Relaxed structures: MgF2

In MgF2, a fraction x of the Mg atoms was replaced by Ca. Every composition used one cell of 12 atoms with 4 of these sites, and the atoms and the lattice relaxed.

MgF2 (P42/mnm), relaxed in PBEsol+D3(BJ) (GPAW):
{"group": "P4_2/mnm", "cell": {"a": 4.602, "c": 3.043}, "sites": [["F", "4f", 0.1971, 0.8029, 0.5], ["Mg", "2a", 0, 0, 0]]}

CaMg3F8 (Immm), relaxed in PBE (Quantum ESPRESSO):
{"group": "Immm", "cell": {"a": 6.449, "b": 6.764, "c": 6.932}, "sites": [["Ca", "2c", 0, 0, 0.5], ["F", "4i", 0, 0, 0.1825], ["F", "4j", 0, 0.5, 0.3104], ["F", "8n", 0.2261, 0.2963, 0], ["Mg", "2d", 0, 0.5, 0], ["Mg", "4e", 0.2463, 0, 0]]}

CaMgF4 (I41md), relaxed in PBE (Quantum ESPRESSO):
{"group": "I4_1md", "cell": {"a": 7.036, "c": 6.697}, "sites": [["Ca", "4a", 0, 0, 0.7507], ["F", "8b", 0, 0.1876, 0.0246], ["F", "8b", 0, 0.1965, 0.4762], ["Mg", "4a", 0, 0, 0.2476]]}

CaMgF4 (I41md), relaxed in PBEsol+D3(BJ) (GPAW):
{"group": "I4_1md", "cell": {"a": 6.873, "c": 6.592}, "sites": [["Ca", "4a", 0, 0, 0.7498], ["F", "8b", 0, 0.1874, 0.0242], ["F", "8b", 0, 0.1982, 0.4765], ["Mg", "4a", 0, 0, 0.2487]]}

CaMgF4 (I41md), relaxed in LAK (VASP):
{"group": "I4_1md", "cell": {"a": 6.92, "c": 6.65}, "sites": [["Ca", "4a", 0, 0, 0.7496], ["F", "8b", 0, 0.1863, 0.0274], ["F", "8b", 0, 0.1984, 0.4736], ["Mg", "4a", 0, 0, 0.2482]]}

CaMgF4 (I41md), relaxed in LDA (CP2K):
{"group": "I4_1md", "cell": {"a": 6.841, "c": 6.628}, "sites": [["Ca", "4a", 0, 0, 0.7496], ["F", "8b", 0, 0.1866, 0.0232], ["F", "8b", 0, 0.198, 0.4773], ["Mg", "4a", 0, 0, 0.2493]]}

Ca3MgF8 (Immm), relaxed in PBE (Quantum ESPRESSO):
{"group": "Immm", "cell": {"a": 6.922, "b": 7.214, "c": 7.231}, "sites": [["Ca", "2a", 0, 0, 0], ["Ca", "4f", 0.25, 0.5, 0], ["F", "4g", 0, 0.3044, 0], ["F", "4h", 0, 0.2097, 0.5], ["F", "8m", 0.2264, 0.5, 0.3153], ["Mg", "2b", 0, 0.5, 0.5]]}

CaF2 (P42/mnm), relaxed in PBEsol+D3(BJ) (GPAW):
{"group": "P4_2/mnm", "cell": {"a": 5.106, "c": 3.53}, "sites": [["Ca", "2a", 0, 0, 0], ["F", "4f", 0.1925, 0.8075, 0.5]]}
